Monoclinic CdZn5SSe5 from first principles

The starting structure is that of ZnSe (P6_3mc), with 1/6 of the Se replaced by S and 1/6 of the Zn replaced by Cd in one ordered arrangement.

How was it computed?
PBEsol: plane-wave DFT (our DFT code), gave the structure
HSE06: hybrid DFT (VASP), at the PBEsol geometry
optB88-vdW+U: plane-wave DFT (VASP; U = 5 eV on Zn d), at the PBEsol geometry

Computing times, on virtual CPUs of a shared AMD EPYC server
Method | k-points | One run
PBEsol (our DFT code) | 6×6×3 | 1.8 min on 1 CPU
optB88-vdW+U (VASP) | 6×6×3 | not given
r2SCAN (our DFT code) | 6×6×3 | 86 s on 1 CPU
TASK (VASP) | 6×6×3 | not given
HSE06 (VASP) | 4×4×2 | not given
DD-r2SCANH (our DFT code) | 4×4×2 | 1.8 min on 2 CPUs
One run is the wall time to compute the 12-atom cell from scratch, at fixed geometry with those k-points, plus any analysis of its bands, orbitals and charges, which differs between methods. One run of DD-r2SCANH (our DFT code) leaves out the run for its permittivity.

The formation energy's elemental references include the S8 molecule.

Where are the atoms?
data_CdZn5SSe5
_symmetry_space_group_name_H-M 'Cm'
_symmetry_Int_Tables_number 8
_cell_length_a 14.86
_cell_length_b 3.987
_cell_length_c 9.546
_cell_angle_alpha 90
_cell_angle_beta 105.67
_cell_angle_gamma 90
loop_
_atom_site_label
_atom_site_fract_x
_atom_site_fract_y
_atom_site_fract_z
S1 0.6507 0 0.6822
Zn1 0.1132 0 0.2192
Zn2 0.7721 0 0.5678
Zn3 0.0632 0 0.6192
Zn4 0.4458 0 0.8852
Zn5 0.718 0 0.9313
Se1 0.9984 0 0.3571
Se2 0.2572 0 0.4157
Se3 0.9321 0 0.7327
Se4 0.315 0 0.9958
Se5 0.5986 0 0.066
Cd1 0.3855 0 0.2778

What is known of its stability?
At 0 K, PBEsol finds no imaginary vibration at the zone centre.

What does the calculation predict?
Property | Method and value
Band gap (eV) | PBEsol gives 1.15, HSE06 gives 2.39, optB88-vdW+U gives 1.36
Formation energy (eV/atom) | PBEsol gives −0.661
Volume per atom (Å³) | PBEsol gives 22.69
Bulk modulus (GPa) | PBEsol gives 64

In PBEsol the gap is direct; the valence edge is mainly Se p; the conduction edge is mainly Zn s and Se s. r2SCAN in our DFT code disagrees on the formation energy, giving −0.839 eV/atom.